Relaxed structures: CrIr5

One point defect at a time was put into CrIr5: Cr vacancy; Cr-on-Ir antisite (site 1 of 5); Ir vacancy (site 2 of 5). The perfect cell has 36 atoms. Its lattice was held, and the atoms relaxed.

A neutral Cr vacancy in CrIr5 (Amm2), 36-atom cell, relaxed in r2SCAN:
{"group": "Imm2", "cell": {"a": 8.145, "b": 8.632, "c": 14.105}, "sites": [["Cr", "2b", 0, 0.5, 0.9991], ["Cr", "4c", 0.1633, 0.5, 0.4995], ["Cr", "4c", 0.1641, 0, 0.4994], ["Ir", "2a", 0, 0, 0.3397], ["Ir", "2a", 0, 0, 0.6634], ["Ir", "2b", 0, 0.5, 0.3394], ["Ir", "2b", 0, 0.5, 0.6634], ["Ir", "4c", 0.1655, 0, 0.1607], ["Ir", "4c", 0.1658, 0, 0.8398], ["Ir", "4c", 0.167, 0.5, 0.1642], ["Ir", "4c", 0.1673, 0.5, 0.8398], ["Ir", "4d", 0, 0.2481, 0.2212], ["Ir", "4d", 0, 0.2498, 0.8945], ["Ir", "4d", 0, 0.25, 0.5547], ["Ir", "8e", 0.1664, 0.2539, 0.0539], ["Ir", "8e", 0.1667, 0.2505, 0.7233], ["Ir", "8e", 0.1686, 0.2511, 0.3927]]}

A neutral Cr vacancy in CrIr5 (Amm2), 36-atom cell, relaxed in PBEsol:
{"group": "Imm2", "cell": {"a": 8.116, "b": 8.605, "c": 14.045}, "sites": [["Cr", "2a", 0, 0, 0.9993], ["Cr", "4c", 0.1644, 0, 0.4997], ["Cr", "4c", 0.165, 0.5, 0.4997], ["Ir", "2a", 0, 0, 0.3395], ["Ir", "2a", 0, 0, 0.6636], ["Ir", "2b", 0, 0.5, 0.3395], ["Ir", "2b", 0, 0.5, 0.6634], ["Ir", "4c", 0.1654, 0.5, 0.1612], ["Ir", "4c", 0.1658, 0.5, 0.8395], ["Ir", "4c", 0.167, 0, 0.1643], ["Ir", "4c", 0.1672, 0, 0.8393], ["Ir", "4d", 0, 0.2498, 0.5546], ["Ir", "4d", 0, 0.2501, 0.8942], ["Ir", "4d", 0, 0.2517, 0.2215], ["Ir", "8e", 0.1663, 0.2464, 0.0539], ["Ir", "8e", 0.1667, 0.2496, 0.7232], ["Ir", "8e", 0.1685, 0.2491, 0.3926]]}

A neutral Cr-on-Ir antisite (site 1 of 5) in CrIr5 (Amm2), 36-atom cell, relaxed in r2SCAN:
{"group": "Imm2", "cell": {"a": 8.145, "b": 8.632, "c": 14.105}, "sites": [["Cr", "2a", 0, 0, 0.6656], ["Cr", "2b", 0, 0.5, 0.3373], ["Cr", "2b", 0, 0.5, 0.666], ["Cr", "4c", 0.166, 0, 0.1679], ["Cr", "4c", 0.1697, 0.5, 0.165], ["Ir", "2a", 0, 0, 0.0062], ["Ir", "2a", 0, 0, 0.327], ["Ir", "2b", 0, 0.5, 0.0056], ["Ir", "4c", 0.1664, 0.5, 0.504], ["Ir", "4c", 0.1667, 0, 0.5061], ["Ir", "4c", 0.1675, 0.5, 0.8296], ["Ir", "4c", 0.174, 0, 0.8293], ["Ir", "4d", 0, 0.2491, 0.8893], ["Ir", "4d", 0, 0.2507, 0.5586], ["Ir", "4d", 0, 0.2606, 0.2236], ["Ir", "8e", 0.1653, 0.2532, 0.3894], ["Ir", "8e", 0.1659, 0.2494, 0.0592], ["Ir", "8e", "1/6", 0.2487, 0.7207]]}

A neutral Cr-on-Ir antisite (site 1 of 5) in CrIr5 (Amm2), 36-atom cell, relaxed in PBEsol:
{"group": "Imm2", "cell": {"a": 8.116, "b": 8.605, "c": 14.045}, "sites": [["Cr", "2a", 0, 0, 0.3365], ["Cr", "2a", 0, 0, 0.6663], ["Cr", "2b", 0, 0.5, 0.6659], ["Cr", "4c", 0.1662, 0.5, 0.168], ["Cr", "4c", 0.1689, 0, 0.1654], ["Ir", "2a", 0, 0, 0.0054], ["Ir", "2b", 0, 0.5, 0.006], ["Ir", "2b", 0, 0.5, 0.3277], ["Ir", "4c", 0.1663, 0, 0.504], ["Ir", "4c", 0.1667, 0.5, 0.5057], ["Ir", "4c", 0.1675, 0, 0.8298], ["Ir", "4c", 0.1733, 0.5, 0.8296], ["Ir", "4d", 0, 0.2407, 0.2234], ["Ir", "4d", 0, 0.2494, 0.5586], ["Ir", "4d", 0, 0.2509, 0.8893], ["Ir", "8e", 0.1653, 0.2468, 0.3893], ["Ir", "8e", 0.1661, 0.2505, 0.0591], ["Ir", "8e", 0.1668, 0.2513, 0.7208]]}

A neutral Ir vacancy (site 2 of 5) in CrIr5 (Amm2), 36-atom cell, relaxed in r2SCAN:
{"group": "Imm2", "cell": {"a": 8.145, "b": 8.632, "c": 14.105}, "sites": [["Cr", "2a", 0, 0, 0.9974], ["Cr", "2b", 0, 0.5, 0], ["Cr", "4c", 0.1664, 0, 0.5], ["Cr", "4c", 0.1668, 0.5, 0.4993], ["Ir", "2a", 0, 0, 0.6638], ["Ir", "2b", 0, 0.5, 0.3401], ["Ir", "2b", 0, 0.5, 0.6633], ["Ir", "4c", 0.1655, 0, 0.1669], ["Ir", "4c", 0.1683, 0.5, 0.8394], ["Ir", "4c", 0.1683, 0, 0.8393], ["Ir", "4c", 0.1691, 0.5, 0.162], ["Ir", "4d", 0, 0.25, 0.5538], ["Ir", "4d", 0, 0.2506, 0.2231], ["Ir", "4d", 0, 0.2506, 0.8924], ["Ir", "8e", 0.1598, 0.2442, 0.3912], ["Ir", "8e", 0.1662, 0.2482, 0.0537], ["Ir", "8e", 0.1684, 0.2518, 0.7239]]}

A neutral Ir vacancy (site 2 of 5) in CrIr5 (Amm2), 36-atom cell, relaxed in PBEsol:
{"group": "Imm2", "cell": {"a": 8.116, "b": 8.605, "c": 14.045}, "sites": [["Cr", "2a", 0, 0, 0.9978], ["Cr", "2b", 0, 0.5, 0.0003], ["Cr", "4c", 0.1668, 0.5, 0.4996], ["Cr", "4c", 0.1669, 0, 0.5003], ["Ir", "2a", 0, 0, 0.664], ["Ir", "2b", 0, 0.5, 0.3397], ["Ir", "2b", 0, 0.5, 0.6633], ["Ir", "4c", 0.1657, 0, 0.1668], ["Ir", "4c", 0.1684, 0, 0.8391], ["Ir", "4c", 0.1684, 0.5, 0.8391], ["Ir", "4c", 0.1686, 0.5, 0.1621], ["Ir", "4d", 0, 0.2496, 0.5538], ["Ir", "4d", 0, 0.25, 0.2233], ["Ir", "4d", 0, 0.2506, 0.8922], ["Ir", "8e", 0.1604, 0.2447, 0.3911], ["Ir", "8e", 0.1663, 0.2484, 0.0538], ["Ir", "8e", 0.1682, 0.2517, 0.7238]]}
